Relaxed structures: InGa3Al2P6

One point defect at a time was put into InGa3Al2P6: Ga-on-P antisite (site 1 of 6); P vacancy (site 6 of 6). The perfect cell has 24 atoms. Its lattice was held, and the atoms relaxed.

A neutral Ga-on-P antisite (site 1 of 6) in InGa3Al2P6 (Pmm2), 24-atom cell, relaxed in r2SCAN (VASP):
24
Lattice="-3.9051 3.9103 0 -3.9051 -3.9103 0 3.9051 0 16.6353" pbc="T T T"
P -3.905 -1.955 1.178
P -3.905 1.955 1.178
Al -1.953 -1.861 2.506
Al -1.953 1.861 2.506
Ga -5.858 0 3.804
P -1.953 0 3.997
In -3.972 0 5.667
In 0.067 0 5.667
P -3.905 -1.955 7.234
P -3.905 1.955 7.234
Ga -1.953 -1.961 8.552
Ga -1.953 1.961 8.552
P -1.953 0 9.87
P 1.953 0 9.892
Al -3.899 0 11.2
Al -0.006 0 11.2
P 0 -1.955 12.517
P 0 1.955 12.517
Ga -1.953 -1.973 13.846
Ga -1.953 1.973 13.846
P -1.953 0 15.131
P 1.953 0 15.196
Ga -3.867 0 16.484
Ga -0.038 0 16.484

A neutral Ga-on-P antisite (site 1 of 6) in InGa3Al2P6 (Pmm2), 24-atom cell, relaxed in PBEsol (VASP):
24
Lattice="-3.899 3.9024 0 -3.899 -3.9024 0 3.899 0 16.5854" pbc="T T T"
P -3.899 -1.951 1.173
P -3.899 1.951 1.173
Al -1.949 -1.842 2.504
Al -1.949 1.842 2.504
Ga -5.848 0 3.78
P -1.949 0 4.009
In -3.977 0 5.647
In 0.078 0 5.647
P -3.899 -1.951 7.208
P -3.899 1.951 7.208
Ga -1.95 -1.957 8.521
Ga -1.95 1.957 8.521
P -1.949 0 9.832
P 1.949 0 9.856
Al -3.891 0 11.165
Al -0.007 0 11.165
P 0 -1.951 12.487
P 0 1.951 12.487
Ga -1.949 -1.972 13.807
Ga -1.949 1.972 13.807
P -1.949 0 15.083
P 1.949 0 15.158
Ga -3.857 0 16.436
Ga -0.042 0 16.436

A neutral P vacancy (site 6 of 6) in InGa3Al2P6 (Pmm2), 24-atom cell, relaxed in r2SCAN (VASP):
23
Lattice="-3.9051 3.9103 0 -3.9051 -3.9103 0 3.9051 0 16.6353" pbc="T T T"
Ga -3.666 -0.124 0.134
Ga -7.571 0.129 0.134
P -4.061 1.958 1.249
Al -2.428 -1.953 2.06
Al -2.548 1.958 2.959
P -2.112 -0.136 3.812
P -6.017 0.141 3.812
In -4.053 0.001 5.472
In -0.148 0.004 5.472
P -3.954 -1.953 7.077
P -3.93 1.958 7.078
Ga -1.966 -1.953 8.442
Ga -1.968 1.958 8.462
P -1.916 -0.004 9.827
P 1.989 0.009 9.827
Al -3.848 0.013 11.215
Al 0.057 -0.008 11.215
P 0.132 -1.953 12.596
P 0.101 1.958 12.567
Ga -1.846 -1.953 13.939
Ga -1.785 1.958 14.017
P -1.74 -0.046 15.354
P 2.165 0.051 15.354

A neutral P vacancy (site 6 of 6) in InGa3Al2P6 (Pmm2), 24-atom cell, relaxed in PBEsol (VASP):
23
Lattice="-3.899 3.9024 0 -3.899 -3.9024 0 3.899 0 16.5854" pbc="T T T"
Ga -3.671 -0.129 0.151
Ga -7.57 0.134 0.151
P -4.078 1.954 1.251
Al -2.463 -1.949 2.037
Al -2.541 1.954 2.957
P -2.087 -0.157 3.787
P -5.986 0.162 3.787
In -4.023 0.006 5.44
In -0.124 -0.001 5.44
P -3.944 -1.949 7.041
P -3.913 1.954 7.048
Ga -1.959 -1.949 8.401
Ga -1.959 1.954 8.429
P -1.913 -0.006 9.789
P 1.986 0.011 9.789
Al -3.845 0.015 11.182
Al 0.054 -0.01 11.182
P 0.096 1.954 12.541
P 0.131 -1.949 12.576
Ga -1.85 -1.949 13.908
Ga -1.785 1.954 13.99
P -1.744 -0.045 15.326
P 2.155 0.05 15.326
